Relaxed structures: W4Ag

In W4Ag, one Ag atom in 5 was replaced by Mg, Pd or Au. All runs used one cell of 25 atoms, in which the atoms and the lattice relaxed.

Mg substituting for Ag in W4Ag (I4/m), 1 in 5, relaxed in r2SCAN:
{"group": "I4/m", "cell": {"a": 7.135, "c": 15.894}, "sites": [["Ag", "4e", 0, 0, 0.1975], ["Ag", "4e", 0, 0, 0.4001], ["Mg", "2a", 0, 0, 0], ["W", "8h", 0.1121, 0.6882, 0.5], ["W", "16i", 0.107, 0.6894, 0.2998], ["W", "16i", 0.1118, 0.6893, 0.0998]]}

Mg substituting for Ag in W4Ag (I4/m), 1 in 5, relaxed in PBEsol:
{"group": "I4/m", "cell": {"a": 7.093, "c": 15.842}, "sites": [["Ag", "4e", 0, 0, 0.1976], ["Ag", "4e", 0, 0, 0.4002], ["Mg", "2a", 0, 0, 0], ["W", "8h", 0.1118, 0.6884, 0.5], ["W", "16i", 0.107, 0.6896, 0.2999], ["W", "16i", 0.1117, 0.6894, 0.0998]]}

Mg substituting for Ag in W4Ag (I4/m), 1 in 5, relaxed in HSE06:
{"group": "I4/m", "cell": {"a": 7.131, "c": 15.847}, "sites": [["Ag", "4e", 0, 0, 0.1974], ["Ag", "4e", 0, 0, 0.4001], ["Mg", "2a", 0, 0, 0], ["W", "8h", 0.1125, 0.6882, 0.5], ["W", "16i", 0.1064, 0.6899, 0.2998], ["W", "16i", 0.1118, 0.6895, 0.0997]]}

Mg substituting for Ag in W4Ag (I4/m), 1 in 5, relaxed in HISS:
{"group": "I4/m", "cell": {"a": 7.108, "c": 15.843}, "sites": [["Ag", "4e", 0, 0, 0.1975], ["Ag", "4e", 0, 0, 0.4001], ["Mg", "2a", 0, 0, 0], ["W", "8h", 0.1114, 0.6889, 0.5], ["W", "16i", 0.105, 0.6909, 0.2998], ["W", "16i", 0.1111, 0.6901, 0.0998]]}

Pd substituting for Ag in W4Ag (I4/m), 1 in 5, relaxed in r2SCAN:
{"group": "I4/m", "cell": {"a": 7.087, "c": 16.024}, "sites": [["Ag", "4e", 0, 0, 0.2015], ["Ag", "4e", 0, 0, 0.4004], ["Pd", "2a", 0, 0, 0], ["W", "8h", 0.1092, 0.69, 0.5], ["W", "16i", 0.1068, 0.6919, 0.0998], ["W", "16i", 0.11, 0.6898, 0.3002]]}

Pd substituting for Ag in W4Ag (I4/m), 1 in 5, relaxed in PBEsol:
{"group": "I4/m", "cell": {"a": 7.043, "c": 15.98}, "sites": [["Ag", "4e", 0, 0, 0.2013], ["Ag", "4e", 0, 0, 0.4005], ["Pd", "2a", 0, 0, 0], ["W", "8h", 0.1096, 0.69, 0.5], ["W", "16i", 0.1072, 0.692, 0.0998], ["W", "16i", 0.1101, 0.6901, 0.3002]]}

Pd substituting for Ag in W4Ag (I4/m), 1 in 5, relaxed in HSE06:
{"group": "I4/m", "cell": {"a": 7.077, "c": 15.993}, "sites": [["Ag", "4e", 0, 0, 0.2014], ["Ag", "4e", 0, 0, 0.4004], ["Pd", "2a", 0, 0, 0], ["W", "8h", 0.109, 0.6906, 0.5], ["W", "16i", 0.1054, 0.6925, 0.0996], ["W", "16i", 0.1096, 0.6901, 0.3001]]}

Pd substituting for Ag in W4Ag (I4/m), 1 in 5, relaxed in HISS:
{"group": "I4/m", "cell": {"a": 7.062, "c": 15.958}, "sites": [["Ag", "4e", 0, 0, 0.2013], ["Ag", "4e", 0, 0, 0.4002], ["Pd", "2a", 0, 0, 0], ["W", "8h", 0.108, 0.6913, 0.5], ["W", "16i", 0.1049, 0.693, 0.0996], ["W", "16i", 0.1086, 0.6906, 0.3001]]}

Au substituting for Ag in W4Ag (I4/m), 1 in 5, relaxed in r2SCAN:
{"group": "I4/m", "cell": {"a": 7.106, "c": 16.019}, "sites": [["Ag", "4e", 0, 0, 0.2018], ["Ag", "4e", 0, 0, 0.4002], ["Au", "2a", 0, 0, 0], ["W", "8h", 0.1085, 0.6903, 0.5], ["W", "16i", 0.1084, 0.6901, 0.1003], ["W", "16i", 0.1098, 0.6898, 0.3001]]}

Au substituting for Ag in W4Ag (I4/m), 1 in 5, relaxed in PBEsol:
{"group": "I4/m", "cell": {"a": 7.065, "c": 15.965}, "sites": [["Ag", "4e", 0, 0, 0.2016], ["Ag", "4e", 0, 0, 0.4002], ["Au", "2a", 0, 0, 0], ["W", "8h", 0.1089, 0.6903, 0.5], ["W", "16i", 0.1088, 0.6901, 0.1003], ["W", "16i", 0.11, 0.69, 0.3001]]}

Au substituting for Ag in W4Ag (I4/m), 1 in 5, relaxed in HSE06:
{"group": "I4/m", "cell": {"a": 7.098, "c": 15.983}, "sites": [["Ag", "4e", 0, 0, 0.2017], ["Ag", "4e", 0, 0, 0.4003], ["Au", "2a", 0, 0, 0], ["W", "8h", 0.1082, 0.6907, 0.5], ["W", "16i", 0.1074, 0.6905, 0.1003], ["W", "16i", 0.1094, 0.6901, 0.3001]]}

Au substituting for Ag in W4Ag (I4/m), 1 in 5, relaxed in HISS:
{"group": "I4/m", "cell": {"a": 7.078, "c": 15.963}, "sites": [["Ag", "4e", 0, 0, 0.2018], ["Ag", "4e", 0, 0, 0.4003], ["Au", "2a", 0, 0, 0], ["W", "8h", 0.1073, 0.6912, 0.5], ["W", "16i", 0.1067, 0.691, 0.1002], ["W", "16i", 0.1086, 0.6906, 0.3002]]}
